Relaxed structures: W2Al

In W2Al, a fraction x of the Al atoms was replaced by C. Every composition used one cell of 12 atoms with 4 of these sites, and the atoms and the lattice relaxed.

W2Al (I4/mcm), relaxed in MS-PBEl (VASP):
{"group": "I4/mcm", "cell": {"a": 6.058, "c": 4.975}, "sites": [["Al", "4a", 0, 0, 0.25], ["W", "8h", 0.1555, 0.3445, 0]]}

W8Al3C (P422), relaxed in PBEsol (our DFT code):
{"group": "P422", "cell": {"a": 5.923, "c": 4.863}, "sites": [["Al", "1a", 0, 0, 0], ["Al", "1c", 0.5, 0.5, 0], ["Al", "1d", 0.5, 0.5, 0.5], ["C", "1b", 0, 0, 0.5], ["W", "8p", 0.1478, 0.3304, 0.7348]]}

W8Al3C (P422), relaxed in MS-PBEl (VASP):
{"group": "P422", "cell": {"a": 5.939, "c": 4.874}, "sites": [["Al", "1a", 0, 0, 0], ["Al", "1c", 0.5, 0.5, 0], ["Al", "1d", 0.5, 0.5, 0.5], ["C", "1b", 0, 0, 0.5], ["W", "8p", 0.1476, 0.3305, 0.7345]]}

W8Al3C (P422), relaxed in HSE06 (our DFT code):
{"group": "P422", "cell": {"a": 5.932, "c": 4.867}, "sites": [["Al", "1a", 0, 0, 0], ["Al", "1c", 0.5, 0.5, 0], ["Al", "1d", 0.5, 0.5, 0.5], ["C", "1b", 0, 0, 0.5], ["W", "8p", 0.1476, 0.33, 0.7328]]}

W4AlC (I422), relaxed in r2SCAN (our DFT code):
{"group": "I422", "cell": {"a": 5.837, "c": 4.739}, "sites": [["Al", "2b", 0, 0, 0.5], ["C", "2a", 0, 0, 0], ["W", "8j", 0.1632, 0.3368, 0.25]]}

W4AlC (I422), relaxed in PBEsol (our DFT code):
{"group": "I422", "cell": {"a": 5.815, "c": 4.721}, "sites": [["Al", "2b", 0, 0, 0.5], ["C", "2a", 0, 0, 0], ["W", "8j", 0.1629, 0.3371, 0.25]]}

W4AlC (I422), relaxed in MS-PBEl (VASP):
{"group": "I422", "cell": {"a": 5.832, "c": 4.729}, "sites": [["Al", "2b", 0, 0, 0.5], ["C", "2a", 0, 0, 0], ["W", "8j", 0.1629, 0.3371, 0.25]]}

W4AlC (I422), relaxed in HSE06 (our DFT code):
{"group": "I422", "cell": {"a": 5.813, "c": 4.733}, "sites": [["Al", "2b", 0, 0, 0.5], ["C", "2a", 0, 0, 0], ["W", "8j", 0.164, 0.336, 0.25]]}

W8AlC3 (P422), unstable to distortion according to a learned potential, relaxed in PBEsol (our DFT code):
{"group": "P422", "cell": {"a": 5.508, "c": 4.966}, "sites": [["Al", "1a", 0, 0, 0], ["C", "1b", 0, 0, 0.5], ["C", "1c", 0.5, 0.5, 0], ["C", "1d", 0.5, 0.5, 0.5], ["W", "8p", 0.1871, 0.3437, 0.7425]]}

W8AlC3 (P422), unstable to distortion according to a learned potential, relaxed in MS-PBEl (VASP):
{"group": "P422", "cell": {"a": 5.523, "c": 4.981}, "sites": [["Al", "1a", 0, 0, 0], ["C", "1b", 0, 0, 0.5], ["C", "1c", 0.5, 0.5, 0], ["C", "1d", 0.5, 0.5, 0.5], ["W", "8p", 0.1872, 0.3439, 0.7427]]}

W8AlC3 (P422), unstable to distortion according to a learned potential, relaxed in HSE06 (our DFT code):
{"group": "P422", "cell": {"a": 5.508, "c": 4.982}, "sites": [["Al", "1a", 0, 0, 0], ["C", "1b", 0, 0, 0.5], ["C", "1c", 0.5, 0.5, 0], ["C", "1d", 0.5, 0.5, 0.5], ["W", "8p", 0.1883, 0.3434, 0.7427]]}

W2C (I4/mcm), relaxed in r2SCAN (our DFT code):
{"group": "I4/mcm", "cell": {"a": 5.27, "c": 5.149}, "sites": [["C", "4a", 0, 0, 0.25], ["W", "8h", 0.1775, 0.3225, 0]]}

W2C (I4/mcm), relaxed in MS-PBEl (VASP):
{"group": "I4/mcm", "cell": {"a": 5.272, "c": 5.126}, "sites": [["C", "4a", 0, 0, 0.25], ["W", "8h", 0.1774, 0.3226, 0]]}
